Tetragonal Ta2Cu3 from first principles

The starting structure is that of Ti2Cu3 (P4/nmm), with Ti replaced by Ta.

How was it computed?
Structure relaxed by r2SCAN in the program VASP. Also run on that structure: the hybrid HSE06 (VASP) and the hybrid HSE12 (VASP). Relaxed separately: the machine-learned potential PET-OMAD-S.

Computing times, on virtual CPUs of a shared AMD EPYC server
Method | k-points | One run
r2SCAN (VASP) | 11×11×2 | not given
r2SCAN (GPAW) | 11×11×2 | 2.5 min on 8 CPUs
HLE17 (VASP) | 11×11×2 | not given
rSCAN (GPAW) | 11×11×2 | 4.2 min on 8 CPUs
HSE06 (VASP) | 12×12×2 | not given
HSE12 (VASP) | 12×12×2 | not given
PET-OMAD-S | n/a | under 1 s on 1 CPU
One run is the wall time to compute the 10-atom cell from scratch, at fixed geometry with those k-points, plus any analysis of its bands, orbitals and charges, which differs between methods. HSE06 (VASP) takes its exact exchange from every second k-point along each axis. HSE12 (VASP) takes its exact exchange from every second k-point along each axis.

HSE06 tends to make a metal's bands too wide and its moments too large, so a GGA is often nearer to measurement. HSE12 tends to make a metal's bands too wide and its moments too large, so a GGA is often nearer to measurement. HSE12 is a refit of the screened hybrid HSE06, with more exact exchange. The density of states is a broadened average over interpolated bands, and can be 20% or more from the value at the Fermi level itself. The k-mesh alone can make changes of about 3% in the density of states, so its trend here is hardly resolved.

Where are the atoms?
{"space_group": "P4/nmm (No. 129, origin choice 1)", "abc_angstrom": [2.784, 2.784, 18.319], "angles": [90, 90, 90], "sites": [["Cu", "2c", 0.5, 0, 0.0413], ["Cu", "2c", 0.5, 0, 0.2489], ["Cu", "2c", 0, 0.5, 0.3319], ["Ta", "2c", 0.5, 0, 0.4374], ["Ta", "2c", 0, 0.5, 0.1458]]}

What is known of its stability?
At 0 K, PET-OMAD-S finds no imaginary vibration in a supercell of 40 atoms. In r2SCAN it is unstable against its elements.

What does the calculation predict?
Formation energy (eV/atom): r2SCAN gives 0.094, PET-OMAD-S gives 0.069
Bulk modulus (GPa): PET-OMAD-S gives 171
Density of states within 0.4 eV of E_F (states/eV per atom): r2SCAN gives 0.68, HSE06 gives 0.54, HSE12 gives 0.49